Relaxed structures: Lu2HgS4

In Lu2HgS4, a fraction x of the Hg atoms was replaced by Mg. Every composition used one cell of 14 atoms with 2 of these sites, and the atoms and the lattice relaxed.

Lu2MgS4 (Fd-3m), relaxed in PBEsol (VASP):
{"group": "Fd-3m", "origin": 2, "cell": {"a": 10.86}, "sites": [["Lu", "16c", 0, 0, 0], ["Mg", "8b", 0.125, 0.125, 0.625], ["S", "32e", 0.006, 0.006, 0.244]]}
